Relaxed structures: PbSn4HgSe6

Biaxial strain was applied to PbSn4HgSe6 in the (010) plane. Positive strain is tensile. Indices refer to the conventional cell of the ordered crystal (P2/m). On the hexagonal axes of the simpler crystal in which Hg and Pb aren't told apart, (010) is of the type {11-20}. The atoms and the rest of the lattice relaxed, so that the only stress is the imposed one.

PbSn4HgSe6 (P2/m), +1% biaxial strain in the (010) plane, relaxed in r2SCAN (VASP):
{"group": "P2/m", "cell": {"a": 7.431, "b": 4.207, "c": 10.483, "beta": 90.79}, "sites": [["Hg", "1e", 0.5, 0.5, 0], ["Pb", "1a", 0, 0, 0], ["Se", "1c", 0, 0, 0.5], ["Se", "1h", 0.5, 0.5, 0.5], ["Se", "2m", 0.3443, 0, 0.8379], ["Se", "2n", 0.1604, 0.5, 0.1771], ["Sn", "2m", 0.3339, 0, 0.3351], ["Sn", "2n", 0.1678, 0.5, 0.6707]]}

PbSn4HgSe6 (P2/m), +1% biaxial strain in the (010) plane, relaxed in PBEsol (VASP):
{"group": "P2/m", "cell": {"a": 7.344, "b": 4.169, "c": 10.328, "beta": 90.6}, "sites": [["Hg", "1e", 0.5, 0.5, 0], ["Pb", "1a", 0, 0, 0], ["Se", "1c", 0, 0, 0.5], ["Se", "1h", 0.5, 0.5, 0.5], ["Se", "2m", 0.3439, 0, 0.8372], ["Se", "2n", 0.165, 0.5, 0.1747], ["Sn", "2m", 0.3336, 0, 0.335], ["Sn", "2n", 0.1686, 0.5, 0.6708]]}

PbSn4HgSe6 (P2/m), +2% biaxial strain in the (010) plane, relaxed in r2SCAN (VASP):
{"group": "P2/m", "cell": {"a": 7.505, "b": 4.171, "c": 10.587, "beta": 90.79}, "sites": [["Hg", "1e", 0.5, 0.5, 0], ["Pb", "1a", 0, 0, 0], ["Se", "1c", 0, 0, 0.5], ["Se", "1h", 0.5, 0.5, 0.5], ["Se", "2m", 0.3467, 0, 0.8409], ["Se", "2n", 0.1558, 0.5, 0.1793], ["Sn", "2m", 0.3343, 0, 0.3353], ["Sn", "2n", 0.1667, 0.5, 0.6706]]}

PbSn4HgSe6 (P2/m), +2% biaxial strain in the (010) plane, relaxed in PBEsol (VASP):
{"group": "P2/m", "cell": {"a": 7.416, "b": 4.128, "c": 10.43, "beta": 90.6}, "sites": [["Hg", "1e", 0.5, 0.5, 0], ["Pb", "1a", 0, 0, 0], ["Se", "1c", 0, 0, 0.5], ["Se", "1h", 0.5, 0.5, 0.5], ["Se", "2m", 0.3456, 0, 0.8391], ["Se", "2n", 0.1606, 0.5, 0.1768], ["Sn", "2m", 0.3332, 0, 0.3351], ["Sn", "2n", 0.1689, 0.5, 0.6707]]}

PbSn4HgSe6 (P2/m), +3% biaxial strain in the (010) plane, relaxed in r2SCAN (VASP):
{"group": "P2/m", "cell": {"a": 7.578, "b": 4.138, "c": 10.69, "beta": 90.79}, "sites": [["Hg", "1e", 0.5, 0.5, 0], ["Pb", "1a", 0, 0, 0], ["Se", "1c", 0, 0, 0.5], ["Se", "1h", 0.5, 0.5, 0.5], ["Se", "2m", 0.3484, 0, 0.8431], ["Se", "2n", 0.152, 0.5, 0.1812], ["Sn", "2m", 0.3347, 0, 0.3355], ["Sn", "2n", 0.1655, 0.5, 0.6705]]}

PbSn4HgSe6 (P2/m), +3% biaxial strain in the (010) plane, relaxed in PBEsol (VASP):
{"group": "P2/m", "cell": {"a": 7.489, "b": 4.089, "c": 10.533, "beta": 90.6}, "sites": [["Hg", "1e", 0.5, 0.5, 0], ["Pb", "1a", 0, 0, 0], ["Se", "1c", 0, 0, 0.5], ["Se", "1h", 0.5, 0.5, 0.5], ["Se", "2m", 0.3472, 0, 0.8409], ["Se", "2n", 0.1563, 0.5, 0.1788], ["Sn", "2m", 0.3329, 0, 0.3353], ["Sn", "2n", 0.169, 0.5, 0.6707]]}

PbSn4HgSe6 (P2/m), +3% biaxial strain in the (010) plane, other dimensions held, relaxed in r2SCAN (VASP):
{"group": "P2/m", "cell": {"a": 7.578, "b": 4.247, "c": 10.69, "beta": 90.79}, "sites": [["Hg", "1e", 0.5, 0.5, 0], ["Pb", "1a", 0, 0, 0], ["Se", "1c", 0, 0, 0.5], ["Se", "1h", 0.5, 0.5, 0.5], ["Se", "2m", 0.3484, 0, 0.8433], ["Se", "2n", 0.1531, 0.5, 0.1805], ["Sn", "2m", 0.3351, 0, 0.3356], ["Sn", "2n", 0.1643, 0.5, 0.6706]]}

PbSn4HgSe6 (P2/m), +3% biaxial strain in the (010) plane, other dimensions held, relaxed in PBEsol (VASP):
{"group": "P2/m", "cell": {"a": 7.489, "b": 4.21, "c": 10.533, "beta": 90.6}, "sites": [["Hg", "1e", 0.5, 0.5, 0], ["Pb", "1a", 0, 0, 0], ["Se", "1c", 0, 0, 0.5], ["Se", "1h", 0.5, 0.5, 0.5], ["Se", "2m", 0.3466, 0, 0.8405], ["Se", "2n", 0.1591, 0.5, 0.1774], ["Sn", "2m", 0.3333, 0, 0.3352], ["Sn", "2n", 0.1678, 0.5, 0.6709]]}
